Computed properties of SrInSn (Pnma)

The starting structure is that of SrPtIn (Pnma), with Pt replaced by Sn.

We optimised the atoms and lattice with plane-wave PBEsol in GPAW, keeping the symmetry. We then ran r2SCAN+D3(BJ) (VASP) on the result. For comparison we relaxed it with the machine-learned potential MACE-MPA-0.

Computing times, on virtual CPUs of a shared server
Method | k-points | One run
PBEsol (GPAW) | 5×7×4 | 3.5 min on 8 CPUs
r2SCAN+D3(BJ) (VASP) | 5×7×4 | not given
MACE-MPA-0 | n/a | under 1 s on 1 CPU
One run is the wall time to compute the 12-atom cell from scratch, at fixed geometry with those k-points, plus any analysis of its bands, orbitals and charges, which differs between methods.

The density of states is a broadened average over interpolated bands, and can be 20% or more from the value at the Fermi level itself.

The crystal is orthorhombic (Pnma). Its primitive cell in POSCAR format:
SrInSn
1.0
7.7808 0 0
0 4.7792 0
0 0 9.4975
Sr In Sn
4 4 4
Direct
0.9876 0.75 0.3126
0.0124 0.25 0.6874
0.4876 0.75 0.1874
0.5124 0.25 0.8126
0.3369 0.75 0.5826
0.1631 0.25 0.0826
0.6631 0.25 0.4174
0.8369 0.75 0.9174
0.778 0.25 0.0973
0.278 0.25 0.4027
0.722 0.75 0.5973
0.222 0.75 0.9027

Method | Formation energy (eV/atom) | Volume per atom (Å³) | Bulk modulus (GPa) | Density of states within 0.4 eV of E_F (states/eV per atom)
PBEsol | −0.548 | 29.43 | n/a | 0.39
MACE-MPA-0 | −0.502 | 31.28 | 33 | n/a
r2SCAN+D3(BJ) | n/a | n/a | n/a | 0.35

It has no band gap in PBEsol.

At 0 K, MACE-MPA-0 finds no imaginary vibration in a supercell of 48 atoms.